Relaxed structures: RuO2

Films of RuO2 with (001) faces were cut to different thicknesses. Each has the bulk's composition, and bare surfaces. The in-plane lattice was held at the bulk's, and all atoms relaxed.

RuO2 (P42/mnm), relaxed in PBEsol (SIESTA):
{"group": "P4_2/mnm", "cell": {"a": 4.47, "c": 3.103}, "sites": [["O", "4f", 0.1936, 0.8064, 0.5], ["Ru", "2a", 0, 0, 0]]}

The (001) surface of RuO2 (P42/mnm), 4.7 Å film, relaxed in PBEsol (SIESTA):
9
Lattice="4.4697 0 0 0 4.4697 0 0 0 16.1202" pbc="T T F"
O 3.541 0.929 6.576
Ru 2.235 2.235 6.613
O 0.929 3.541 6.576
Ru 0 0 8.06
O 1.366 1.366 8.06
O 3.104 3.104 8.06
O 3.541 0.929 9.544
Ru 2.235 2.235 9.507
O 0.929 3.541 9.544

The (001) surface of RuO2 (P42/mnm), 7.8 Å film, relaxed in PBEsol (SIESTA):
15
Lattice="4.4697 0 0 0 4.4697 0 0 0 19.2404" pbc="T T F"
O 3.531 0.939 6.594
O 0.939 3.531 6.594
Ru 2.235 2.235 6.655
Ru 0 0 7.976
O 1.362 1.362 8.103
O 3.108 3.108 8.103
O 3.612 0.858 9.62
Ru 2.235 2.235 9.62
O 0.858 3.612 9.62
O 1.362 1.362 11.138
O 3.108 3.108 11.138
Ru 0 0 11.265
O 3.531 0.939 12.646
Ru 2.235 2.235 12.585
O 0.939 3.531 12.646

The (001) surface of RuO2 (P42/mnm), 9.4 Å film, relaxed in PBE (Quantum ESPRESSO):
18
Lattice="4.5259 0 0 0 4.5259 0 0 0 20.8005" pbc="T T F"
O 3.562 0.964 6.572
O 0.964 3.562 6.572
Ru 2.263 2.263 6.658
Ru 0 0 7.928
O 1.377 1.377 8.105
O 3.149 3.149 8.105
O 3.651 0.875 9.599
O 0.875 3.651 9.599
Ru 2.263 2.263 9.68
Ru 0 0 11.12
O 1.388 1.388 11.202
O 3.138 3.138 11.202
O 3.64 0.886 12.696
O 0.886 3.64 12.696
Ru 2.263 2.263 12.873
Ru 0 0 14.143
O 1.299 1.299 14.229
O 3.227 3.227 14.229

The (001) surface of RuO2 (P42/mnm), 9.4 Å film, relaxed in PBEsol (SIESTA):
18
Lattice="4.4697 0 0 0 4.4697 0 0 0 20.8005" pbc="T T F"
O 3.527 0.943 6.59
O 0.943 3.527 6.59
Ru 2.235 2.235 6.672
Ru 0 0 7.953
O 1.363 1.363 8.12
O 3.107 3.107 8.12
O 3.609 0.861 9.603
O 0.861 3.609 9.603
Ru 2.235 2.235 9.679
Ru 0 0 11.122
O 1.374 1.374 11.197
O 3.096 3.096 11.197
O 3.598 0.872 12.681
O 0.872 3.598 12.681
Ru 2.235 2.235 12.848
Ru 0 0 14.129
O 1.292 1.292 14.211
O 3.178 3.178 14.211
